Crystal record: TaNb2Ru8Co (Cm)

The starting structure is that of NbRu3 (Pm-3m), with 1/3 of the Nb replaced by Ta and 1/9 of the Ru replaced by Co in one ordered arrangement.

The geometry is from r2SCAN (VASP, 450 eV cutoff) under symmetry constraints. Values from the machine-learned potential MACE-MPA-0 follow a separate relaxation.

Computing times, on virtual CPUs of a shared Intel Xeon server
Method | k-points | One run
r2SCAN (VASP) | 6×6×5 | not given
r2SCAN (GPAW) | 6×6×5 | 12 min on 8 CPUs
SCAN (VASP) | 6×6×5 | not given
MACE-MPA-0 | n/a | under 1 s on 1 CPU
One run is the wall time to compute the 12-atom cell from scratch, at fixed geometry with those k-points, plus any analysis of its bands, orbitals and charges, which differs between methods.

The properties listed below are for a state with no moment on Co. The density of states is a broadened average over interpolated bands, and can be 20% or more from the value at the Fermi level itself. The k-mesh alone can make changes of about 3% in the density of states, so its trend here is hardly resolved.

Formation energy (eV/atom): r2SCAN gives −0.143, MACE-MPA-0 gives −0.141
Volume per atom (Å³): r2SCAN gives 14.28, MACE-MPA-0 gives 14.73
Bulk modulus (GPa): MACE-MPA-0 gives 257
Density of states within 0.4 eV of E_F (states/eV per atom): r2SCAN gives 1.09

It has no band gap in r2SCAN, and the states at the Fermi level are mainly Ru d.

At 0 K, MACE-MPA-0 finds no imaginary vibration at the zone centre.

The crystal is monoclinic (Cm). Its primitive cell in extended XYZ format, in Å:
12
Lattice="-5.4452 -0.0007 -0.0017 -2.7182 4.7183 -0.0017 -0.0089 0.0051 -6.6673" pbc="T T T"
Co -6.811 3.936 -4.45
Nb -2.728 1.577 -4.443
Nb -5.464 3.158 -2.253
Ru -5.451 4.708 -6.641
Ru -4.086 3.936 -4.447
Ru -4.063 2.348 -0.036
Ru -5.45 1.575 -4.447
Ru -4.099 0.776 -2.252
Ru -2.719 3.164 -2.252
Ru -6.8 2.372 -6.641
Ru -1.382 0.799 -2.189
Ta -8.152 4.711 -6.645